Relaxed structures from a DFT study of Cr on Zr's site in ZrO2 (P21/c)

They can include metastable forms and reference structures, such as a clean host or a free molecule. Learned potentials proposed many of the starting structures, and made any amorphous part.

A periodic cell (CrO48Zr23, charge +1, net moment 1 μB), relaxed in HSE06:
72
Lattice="6.0144 -5.2253 -5.2696 6.0144 5.2253 -5.2696 3.4302 0 10.5104" pbc="T T T"
O 8.574 0.932 -7.138
Zr 10.252 -0.272 -6.803
Zr 7.388 2.388 -6.39
O 9.021 -1.77 -5.965
O 10.921 1.284 -5.455
O 6.243 -1.212 -5.172
O 11.384 -1.269 -5.115
O 6.268 4.26 -4.908
O 8.142 1.686 -4.49
O 7.879 -3.839 -4.376
Zr 9.832 2.797 -4.203
Zr 9.918 -2.357 -4.147
Zr 4.74 2.911 -4.121
Zr 6.921 0.217 -3.754
Zr 12.107 0.232 -3.755
O 8.604 -0.994 -3.419
O 5.495 -4.009 -2.894
O 5.377 1.312 -2.773
O 10.502 1.318 -2.806
O 5.794 -1.392 -2.538
O 10.988 -1.353 -2.525
O 5.78 3.826 -2.418
O 7.636 -4.46 -1.888
O 7.703 0.872 -1.861
O 12.836 0.938 -1.9
O 2.524 0.92 -1.827
Zr 4.232 -0.221 -1.558
Zr 9.406 -0.234 -1.553
Zr 14.574 -0.139 -1.514
Zr 6.464 -2.841 -1.162
Zr 6.513 2.36 -1.112
O 8.201 -1.763 -0.851
O 3.042 -1.692 -0.754
O 8.21 3.498 -0.781
O 10.084 1.269 -0.158
O 4.903 1.267 -0.129
O 5.391 -1.29 0.095
O 10.523 -1.266 0.094
O 7.27 -3.548 0.7
O 12.433 1.683 0.736
O 7.245 1.708 0.788
Zr 8.945 -2.391 1.042
Zr 8.951 2.846 1.119
Zr 6.046 0.216 1.498
Zr 11.209 0.235 1.491
Cr 1.124 0.211 1.708
O 7.74 -0.917 1.823
O 12.868 -0.952 1.889
O 2.469 -0.931 1.888
O 7.774 4.332 1.854
O 9.679 -3.877 2.386
O 4.438 1.32 2.467
O 9.656 1.337 2.473
O 4.873 -1.351 2.723
O 10.068 -1.325 2.708
O 10.091 3.893 2.815
O 6.814 0.934 3.377
Zr 8.508 -0.187 3.716
Zr 3.425 -0.247 3.777
Zr 10.706 -2.789 4.01
Zr 5.629 -2.835 4.15
Zr 5.683 2.414 4.179
O 7.269 -1.622 4.479
O 7.406 3.567 4.51
O 9.083 -3.694 4.858
O 4.101 1.27 5.084
O 9.236 1.359 5.106
O 4.511 -1.274 5.405
O 6.435 1.73 6.036
Zr 8.141 -2.43 6.294
Zr 5.25 0.231 6.762
O 6.902 -0.929 7.109

A periodic cell (CrO48Zr23, net moment 2 μB), relaxed in HSE06:
72
Lattice="6.0144 -5.2253 -5.2696 6.0144 5.2253 -5.2696 3.4302 0 10.5104" pbc="T T T"
O 8.575 0.918 -7.101
Zr 10.266 -0.246 -6.802
Zr 7.304 -2.863 -6.393
Zr 7.351 2.435 -6.36
O 9.042 -1.763 -6.008
O 10.937 1.284 -5.427
O 11.377 -1.28 -5.14
O 6.253 -1.24 -5.143
O 6.271 4.063 -5.129
O 8.125 1.725 -4.465
O 7.977 -3.661 -4.382
Zr 9.829 2.821 -4.189
Zr 9.819 -2.406 -4.148
Zr 12.089 0.216 -3.753
Zr 6.922 0.231 -3.742
O 8.615 -0.93 -3.425
O 5.492 -3.972 -2.825
O 10.501 1.331 -2.792
O 5.376 1.364 -2.758
O 5.815 -1.368 -2.516
O 10.961 -1.359 -2.528
O 5.878 3.912 -2.495
O 7.742 -4.326 -1.867
O 12.825 0.902 -1.88
O 2.541 0.893 -1.828
O 7.694 0.885 -1.84
Zr 4.253 -0.218 -1.543
Zr 9.408 -0.22 -1.54
Zr 14.589 -0.18 -1.535
Zr 6.499 -2.832 -1.133
Zr 6.507 2.398 -1.112
O 3.064 -1.708 -0.773
O 8.215 -1.727 -0.813
O 8.223 3.513 -0.799
O 4.918 1.271 -0.126
O 10.088 1.277 -0.142
O 5.395 -1.273 0.112
O 10.541 -1.259 0.113
O 7.272 -3.528 0.747
O 7.262 1.724 0.783
O 12.423 1.707 0.77
Zr 8.977 -2.39 1.078
Zr 8.979 2.848 1.099
Zr 6.073 0.227 1.504
Zr 11.224 0.231 1.525
O 7.771 -0.903 1.827
Cr 1.102 0.231 1.756
O 7.775 4.329 1.829
O 2.51 -0.887 1.873
O 12.92 -0.916 1.863
O 9.684 -3.889 2.431
O 4.487 1.32 2.486
O 9.659 1.345 2.493
O 4.908 -1.35 2.723
O 10.097 -1.349 2.744
O 10.118 3.886 2.734
O 6.832 0.91 3.397
Zr 8.539 -0.212 3.727
Zr 3.437 -0.223 3.762
Zr 5.645 -2.838 4.151
Zr 5.673 2.407 4.165
O 7.308 -1.669 4.465
O 7.361 3.548 4.471
O 9.085 -3.796 4.944
O 4.099 1.279 5.111
O 9.231 1.306 5.118
O 4.538 -1.263 5.379
O 6.44 1.737 6.038
Zr 8.157 -2.439 6.317
Zr 8.185 2.913 6.342
Zr 5.26 0.233 6.764
O 6.938 -0.907 7.09

A periodic cell (CrO48Zr23, charge -1, net moment 3 μB), relaxed in HSE06:
72
Lattice="6.0144 -5.2253 -5.2696 6.0144 5.2253 -5.2696 3.4302 0 10.5104" pbc="T T T"
O 8.55 0.895 -7.084
Zr 10.282 -0.217 -6.808
Zr 7.352 2.432 -6.359
Zr 7.335 -2.882 -6.344
O 9.06 -1.747 -6.049
O 10.943 1.269 -5.406
O 11.386 -1.28 -5.154
O 6.25 -1.235 -5.137
O 6.258 4.037 -5.142
O 8.11 1.744 -4.46
O 8.038 -3.568 -4.431
Zr 9.752 -2.44 -4.174
Zr 9.824 2.854 -4.168
Zr 12.068 0.209 -3.754
Zr 6.922 0.237 -3.74
O 8.632 -0.884 -3.439
O 5.394 -3.913 -2.779
O 10.498 1.344 -2.777
O 5.37 1.373 -2.758
O 5.833 -1.347 -2.512
O 10.957 -1.349 -2.518
O 5.881 3.909 -2.507
O 12.821 0.895 -1.872
O 7.708 -4.355 -1.843
O 2.549 0.881 -1.844
O 7.686 0.885 -1.831
Zr 4.256 -0.226 -1.542
Zr 9.406 -0.22 -1.54
Zr 14.584 -0.179 -1.537
Zr 6.496 -2.853 -1.136
Zr 6.497 2.404 -1.103
O 3.08 -1.732 -0.804
O 8.224 -1.74 -0.823
O 8.225 3.501 -0.802
O 4.93 1.261 -0.132
O 10.083 1.271 -0.136
O 5.402 -1.273 0.112
O 10.542 -1.262 0.119
O 7.265 -3.519 0.768
O 7.266 1.725 0.786
O 12.408 1.719 0.785
Zr 8.979 -2.398 1.083
Zr 8.979 2.85 1.096
Zr 6.072 0.228 1.509
Zr 11.22 0.225 1.531
O 2.642 -0.887 1.845
O 7.783 -0.895 1.816
O 12.93 -0.899 1.842
Cr 1.024 0.145 1.773
O 7.773 4.331 1.824
O 9.683 -3.898 2.44
O 4.506 1.332 2.493
O 9.656 1.35 2.494
O 10.097 -1.353 2.75
O 4.97 -1.346 2.744
O 10.118 3.887 2.732
O 6.843 0.913 3.399
Zr 3.418 -0.226 3.725
Zr 8.546 -0.223 3.727
Zr 5.647 -2.838 4.157
Zr 5.659 2.405 4.15
O 7.316 -1.677 4.458
O 7.354 3.542 4.46
O 9.081 -3.809 4.961
O 4.094 1.278 5.109
O 9.224 1.3 5.117
O 4.532 -1.264 5.378
O 6.432 1.737 6.033
Zr 8.163 -2.442 6.335
Zr 8.171 2.907 6.334
Zr 5.255 0.231 6.759
O 6.945 -0.9 7.079

A periodic cell (CrO48Zr23, charge -2, net moment 4 μB), relaxed in HSE06:
72
Lattice="6.0144 -5.2253 -5.2696 6.0144 5.2253 -5.2696 3.4302 0 10.5104" pbc="T T T"
O 8.513 0.861 -7.099
Zr 10.338 -0.171 -6.861
Zr 7.403 -2.807 -6.371
Zr 7.355 2.399 -6.389
O 9.107 -1.695 -6.118
O 10.953 1.276 -5.365
O 6.266 -1.261 -5.165
O 11.441 -1.237 -5.162
O 6.223 3.885 -5.227
O 8.146 -3.364 -4.483
O 8.108 1.768 -4.473
Zr 9.838 -2.353 -4.21
Zr 9.843 2.872 -4.183
Zr 4.739 -2.44 -4.15
Zr 6.934 0.229 -3.768
Zr 12.075 0.252 -3.753
O 8.686 -0.815 -3.468
O 5.363 1.312 -2.797
O 10.514 1.38 -2.758
O 5.207 -3.779 -2.664
O 5.872 -1.317 -2.544
O 10.984 -1.31 -2.523
O 5.724 3.787 -2.49
O 2.558 0.888 -1.849
O 7.683 0.899 -1.85
O 12.838 0.894 -1.84
O 7.702 -4.297 -1.73
Zr 4.278 -0.223 -1.567
Zr 9.405 -0.197 -1.551
Zr 14.574 -0.206 -1.565
Zr 6.498 -2.861 -1.151
Zr 6.479 2.414 -1.139
O 8.229 3.483 -0.85
O 3.079 -1.735 -0.846
O 8.23 -1.699 -0.827
O 4.933 1.285 -0.158
O 10.075 1.29 -0.145
O 5.394 -1.235 0.09
O 10.551 -1.245 0.098
O 7.241 -3.436 0.833
O 7.249 1.761 0.798
O 12.393 1.764 0.779
Zr 8.979 -2.377 1.069
Cr 1.129 0.177 1.058
Zr 8.976 2.86 1.059
Zr 6.061 0.24 1.505
Zr 11.223 0.243 1.505
O 12.929 -0.852 1.758
O 2.699 -0.834 1.765
O 7.8 -0.844 1.789
O 7.8 4.378 1.787
O 9.674 -3.873 2.467
O 4.516 1.384 2.477
O 9.637 1.372 2.473
O 4.991 -1.322 2.722
O 10.106 -1.331 2.719
O 10.13 3.897 2.702
O 6.825 0.891 3.419
Zr 3.318 -0.171 3.663
Zr 8.546 -0.219 3.709
Zr 5.635 -2.798 4.141
Zr 5.637 2.407 4.139
O 7.371 -1.732 4.415
O 7.341 3.518 4.416
O 9.222 -3.94 5.083
O 4.08 1.297 5.117
O 9.222 1.257 5.101
O 4.531 -1.248 5.353
O 6.404 1.747 6.038
Zr 8.139 2.873 6.342
Zr 5.225 0.23 6.749
O 6.949 -0.882 7.047

A periodic cell (CrO48Zr23, charge +2), relaxed in DD-RSH-CAM:
72
Lattice="6.0144 -5.2253 -5.2696 6.0144 5.2253 -5.2696 3.4302 0 10.5104" pbc="T T T"
O 8.631 0.93 -7.191
Zr 10.245 -0.333 -6.781
Zr 7.449 2.327 -6.449
O 9.008 -1.765 -5.93
O 10.935 1.292 -5.477
O 6.22 -1.177 -5.18
O 11.37 -1.267 -5.09
O 6.283 4.532 -4.666
O 8.16 1.687 -4.518
O 7.867 -3.824 -4.392
Zr 9.867 2.765 -4.234
Zr 9.932 -2.358 -4.126
Zr 4.668 2.831 -4.075
Zr 6.945 0.213 -3.763
Zr 12.102 0.244 -3.782
O 8.609 -1.007 -3.397
O 5.614 -4.054 -2.925
O 5.381 1.234 -2.793
O 10.514 1.312 -2.833
O 5.77 -1.433 -2.544
O 10.994 -1.35 -2.51
O 5.682 3.711 -2.366
O 7.655 -4.431 -1.862
O 7.723 0.883 -1.891
O 12.83 0.979 -1.948
O 2.54 0.937 -1.849
Zr 4.229 -0.24 -1.558
Zr 9.414 -0.231 -1.557
Zr 14.518 -0.087 -1.577
Zr 6.5 -2.833 -1.163
Zr 6.531 2.321 -1.102
O 8.198 -1.728 -0.82
O 8.198 3.505 -0.761
O 3.006 -1.66 -0.708
O 10.107 1.275 -0.179
O 4.923 1.261 -0.13
O 5.381 -1.293 0.102
O 10.528 -1.269 0.094
O 7.286 -3.552 0.688
O 12.466 1.653 0.694
O 7.263 1.681 0.784
Zr 8.941 -2.375 1.045
Zr 8.935 2.839 1.128
Zr 6.04 0.217 1.506
Zr 11.23 0.221 1.457
Cr 1.129 0.232 1.677
O 12.845 -1.001 1.921
O 2.397 -0.853 1.921
O 7.716 -0.936 1.864
O 7.76 4.336 1.861
O 9.693 -3.879 2.357
O 9.701 1.322 2.444
O 4.458 1.322 2.471
O 4.806 -1.351 2.724
O 10.056 -1.323 2.704
O 10.057 3.892 2.888
O 6.839 0.972 3.364
Zr 8.502 -0.177 3.709
Zr 3.41 -0.223 3.816
Zr 10.713 -2.784 3.985
Zr 5.618 -2.82 4.147
Zr 5.697 2.425 4.175
O 7.238 -1.58 4.509
O 7.462 3.604 4.574
O 9.075 -3.651 4.797
O 4.142 1.276 5.075
O 9.275 1.42 5.09
O 4.484 -1.276 5.437
O 6.452 1.701 6.03
Zr 8.137 -2.414 6.259
Zr 5.25 0.212 6.778
O 6.868 -0.975 7.144

A periodic cell (CrO48Zr23, charge +1, net moment 1 μB), relaxed in DD-RSH-CAM:
72
Lattice="6.0144 -5.2253 -5.2696 6.0144 5.2253 -5.2696 3.4302 0 10.5104" pbc="T T T"
O 8.587 0.938 -7.16
Zr 10.242 -0.282 -6.792
Zr 7.399 2.379 -6.401
O 9.012 -1.769 -5.944
O 10.935 1.285 -5.471
O 6.229 -1.204 -5.164
O 11.371 -1.265 -5.097
O 6.243 4.277 -4.879
O 8.159 1.663 -4.518
O 7.87 -3.876 -4.393
Zr 9.822 2.803 -4.199
Zr 9.926 -2.35 -4.139
Zr 4.737 2.915 -4.114
Zr 6.93 0.221 -3.759
Zr 12.114 0.238 -3.755
O 8.597 -1.008 -3.401
O 5.522 -4.016 -2.916
O 5.394 1.305 -2.785
O 10.519 1.319 -2.818
O 5.777 -1.398 -2.529
O 10.974 -1.352 -2.51
O 5.753 3.814 -2.393
O 7.651 -4.441 -1.909
O 7.721 0.894 -1.887
O 12.85 0.959 -1.921
O 2.531 0.931 -1.846
Zr 4.225 -0.226 -1.559
Zr 9.403 -0.235 -1.552
Zr 14.567 -0.139 -1.506
Zr 6.466 -2.844 -1.163
Zr 6.52 2.353 -1.114
O 8.182 -1.736 -0.825
O 8.194 3.516 -0.755
O 3.032 -1.682 -0.74
O 10.104 1.268 -0.172
O 4.919 1.268 -0.138
O 5.374 -1.291 0.106
O 10.508 -1.268 0.104
O 7.285 -3.566 0.679
O 12.447 1.668 0.715
O 7.261 1.685 0.767
Zr 8.938 -2.387 1.044
Zr 8.943 2.851 1.124
Zr 6.051 0.217 1.496
Zr 11.217 0.235 1.483
Cr 1.121 0.216 1.713
O 7.727 -0.934 1.848
O 12.857 -0.969 1.91
O 2.457 -0.944 1.908
O 7.76 4.314 1.881
O 9.695 -3.874 2.372
O 4.459 1.32 2.454
O 9.675 1.335 2.458
O 4.857 -1.352 2.736
O 10.056 -1.322 2.715
O 10.072 3.89 2.834
O 6.831 0.954 3.358
Zr 8.503 -0.186 3.716
Zr 3.415 -0.251 3.779
Zr 10.707 -2.787 3.995
Zr 5.635 -2.836 4.147
Zr 5.689 2.412 4.181
O 7.262 -1.606 4.498
O 7.391 3.588 4.537
O 9.09 -3.679 4.837
O 4.117 1.271 5.068
O 9.252 1.369 5.093
O 4.493 -1.274 5.418
O 6.446 1.715 6.019
Zr 8.139 -2.428 6.288
Zr 5.255 0.232 6.756
O 6.889 -0.943 7.125

A periodic cell (CrO48Zr23, net moment 2 μB), relaxed in DD-RSH-CAM:
72
Lattice="6.0144 -5.2253 -5.2696 6.0144 5.2253 -5.2696 3.4302 0 10.5104" pbc="T T T"
O 8.594 0.935 -7.129
Zr 10.263 -0.255 -6.798
Zr 7.312 -2.866 -6.397
Zr 7.362 2.429 -6.37
O 9.029 -1.749 -5.982
O 10.953 1.286 -5.446
O 11.358 -1.282 -5.121
O 6.23 -1.236 -5.13
O 6.251 4.07 -5.111
O 8.144 1.7 -4.496
O 7.98 -3.691 -4.406
Zr 9.821 2.828 -4.184
Zr 4.751 2.917 -4.164
Zr 9.814 -2.406 -4.143
Zr 12.094 0.222 -3.756
Zr 6.93 0.234 -3.744
O 8.602 -0.953 -3.397
O 5.526 -3.981 -2.851
O 10.517 1.33 -2.808
O 5.397 1.357 -2.774
O 5.8 -1.371 -2.502
O 10.944 -1.356 -2.512
O 5.857 3.908 -2.476
O 7.763 -4.297 -1.901
O 2.556 0.912 -1.854
O 7.717 0.914 -1.871
O 12.841 0.931 -1.909
Zr 4.247 -0.226 -1.541
Zr 9.404 -0.224 -1.536
Zr 14.578 -0.184 -1.528
Zr 6.505 -2.838 -1.137
Zr 6.513 2.392 -1.115
O 8.195 -1.698 -0.781
O 8.202 3.542 -0.766
O 3.05 -1.688 -0.748
O 10.107 1.278 -0.157
O 4.937 1.27 -0.142
O 5.378 -1.277 0.128
O 10.523 -1.262 0.13
O 7.291 -3.554 0.72
O 12.442 1.682 0.74
O 7.281 1.695 0.754
Zr 8.97 -2.387 1.083
Zr 8.971 2.851 1.103
Zr 6.077 0.23 1.502
Zr 11.233 0.233 1.521
Cr 1.11 0.242 1.753
O 2.492 -0.892 1.895
O 7.751 -0.93 1.858
O 12.909 -0.938 1.889
O 7.755 4.303 1.861
O 9.702 -3.891 2.419
O 4.509 1.319 2.471
O 9.679 1.34 2.476
O 4.885 -1.35 2.741
O 10.079 -1.349 2.76
O 10.097 3.886 2.753
O 6.853 0.939 3.37
Zr 8.533 -0.212 3.728
Zr 3.425 -0.222 3.763
Zr 5.648 -2.842 4.149
Zr 5.678 2.404 4.163
O 7.293 -1.646 4.494
O 7.338 3.577 4.505
O 9.089 -3.779 4.92
O 4.116 1.28 5.096
O 9.25 1.316 5.103
O 4.517 -1.262 5.393
O 6.457 1.711 6.011
Zr 8.154 -2.436 6.319
Zr 5.267 0.234 6.761
O 6.919 -0.934 7.117

A periodic cell (CrO48Zr23, charge -1, net moment 3 μB), relaxed in DD-RSH-CAM:
72
Lattice="6.0144 -5.2253 -5.2696 6.0144 5.2253 -5.2696 3.4302 0 10.5104" pbc="T T T"
O 8.571 0.92 -7.117
Zr 10.276 -0.222 -6.803
Zr 7.359 2.424 -6.365
Zr 7.343 -2.881 -6.348
O 9.046 -1.722 -6.026
O 10.967 1.268 -5.428
O 11.371 -1.283 -5.141
O 6.23 -1.231 -5.122
O 6.237 4.037 -5.126
O 8.049 -3.579 -4.462
O 8.131 1.716 -4.491
Zr 9.746 -2.435 -4.175
Zr 9.825 2.855 -4.163
Zr 12.074 0.212 -3.757
Zr 6.929 0.241 -3.741
O 8.614 -0.912 -3.41
O 5.414 -3.912 -2.797
O 10.516 1.339 -2.794
O 5.389 1.371 -2.774
O 5.817 -1.344 -2.498
O 10.943 -1.345 -2.502
O 5.862 3.912 -2.491
O 7.727 -4.332 -1.862
O 2.564 0.903 -1.868
O 7.707 0.915 -1.86
O 12.838 0.92 -1.899
Zr 4.253 -0.233 -1.538
Zr 9.402 -0.223 -1.538
Zr 14.575 -0.182 -1.534
Zr 6.505 -2.853 -1.139
Zr 6.503 2.398 -1.105
O 3.06 -1.707 -0.775
O 8.207 -1.711 -0.792
O 8.205 3.527 -0.772
O 10.101 1.273 -0.153
O 4.946 1.263 -0.146
O 5.381 -1.274 0.13
O 10.526 -1.265 0.135
O 7.281 -3.542 0.744
O 7.281 1.698 0.76
O 12.428 1.693 0.755
Zr 8.972 -2.394 1.088
Zr 8.971 2.852 1.1
Zr 6.076 0.228 1.508
Zr 11.225 0.228 1.525
O 7.765 -0.92 1.847
Cr 1.023 0.143 1.772
O 2.635 -0.916 1.875
O 12.921 -0.919 1.864
O 7.756 4.306 1.852
O 9.699 -3.901 2.426
O 4.52 1.328 2.476
O 9.674 1.346 2.477
O 4.958 -1.346 2.763
O 10.081 -1.349 2.764
O 10.099 3.886 2.751
O 6.86 0.939 3.373
Zr 3.414 -0.231 3.729
Zr 8.54 -0.225 3.729
Zr 5.662 2.401 4.146
Zr 5.652 -2.841 4.153
O 7.302 -1.655 4.486
O 7.333 3.569 4.49
O 9.087 -3.797 4.939
O 4.112 1.28 5.094
O 9.242 1.306 5.103
O 4.515 -1.267 5.396
O 6.447 1.711 6.005
Zr 8.16 -2.437 6.337
Zr 8.163 2.905 6.335
Zr 5.259 0.233 6.757
O 6.925 -0.926 7.108

A periodic cell (CrO48Zr23, charge -2, net moment 4 μB), relaxed in DD-RSH-CAM:
72
Lattice="6.0144 -5.2253 -5.2696 6.0144 5.2253 -5.2696 3.4302 0 10.5104" pbc="T T T"
O 8.529 0.895 -7.132
Zr 10.323 -0.171 -6.862
Zr 7.409 -2.808 -6.373
Zr 7.356 2.401 -6.391
O 9.086 -1.655 -6.091
O 10.978 1.274 -5.38
O 6.198 3.872 -5.219
O 6.252 -1.267 -5.149
O 11.426 -1.237 -5.147
O 8.178 -3.384 -4.527
O 8.127 1.736 -4.505
Zr 9.833 -2.348 -4.21
Zr 9.839 2.874 -4.182
Zr 6.937 0.232 -3.767
Zr 12.084 0.254 -3.752
O 8.664 -0.845 -3.438
O 5.376 1.304 -2.813
O 10.532 1.377 -2.775
O 5.222 -3.782 -2.671
O 5.856 -1.314 -2.532
O 10.967 -1.305 -2.509
O 5.69 3.775 -2.47
O 2.571 0.913 -1.872
O 7.704 0.93 -1.879
O 12.858 0.922 -1.869
O 7.736 -4.253 -1.758
Zr 4.27 -0.225 -1.567
Zr 14.568 -0.209 -1.562
Zr 9.4 -0.198 -1.548
Zr 6.508 -2.855 -1.151
Zr 6.485 2.406 -1.142
O 3.057 -1.704 -0.816
O 8.213 -1.667 -0.797
O 8.206 3.518 -0.818
O 4.953 1.289 -0.174
O 10.095 1.296 -0.163
O 5.371 -1.235 0.104
O 10.533 -1.246 0.113
O 12.416 1.732 0.748
O 7.261 -3.468 0.803
O 7.269 1.731 0.768
Zr 8.973 -2.373 1.071
Cr 1.13 0.167 1.073
Zr 8.972 2.86 1.063
Zr 6.067 0.241 1.502
Zr 11.225 0.249 1.501
O 2.691 -0.873 1.806
O 7.78 -0.875 1.819
O 12.911 -0.873 1.78
O 7.783 4.348 1.818
O 9.69 -3.873 2.446
O 4.535 1.381 2.462
O 9.652 1.371 2.459
O 4.986 -1.321 2.738
O 10.092 -1.326 2.734
O 10.109 3.902 2.714
O 6.843 0.92 3.39
Zr 3.317 -0.177 3.663
Zr 8.538 -0.224 3.71
Zr 5.645 -2.8 4.137
Zr 5.64 2.407 4.133
O 7.353 -1.701 4.444
O 7.315 3.55 4.448
O 9.242 -3.939 5.066
O 4.099 1.299 5.103
O 9.24 1.251 5.085
O 4.518 -1.253 5.371
O 6.42 1.716 6.008
Zr 8.126 2.869 6.346
Zr 8.161 -2.436 6.361
Zr 5.229 0.232 6.753
O 6.931 -0.911 7.077
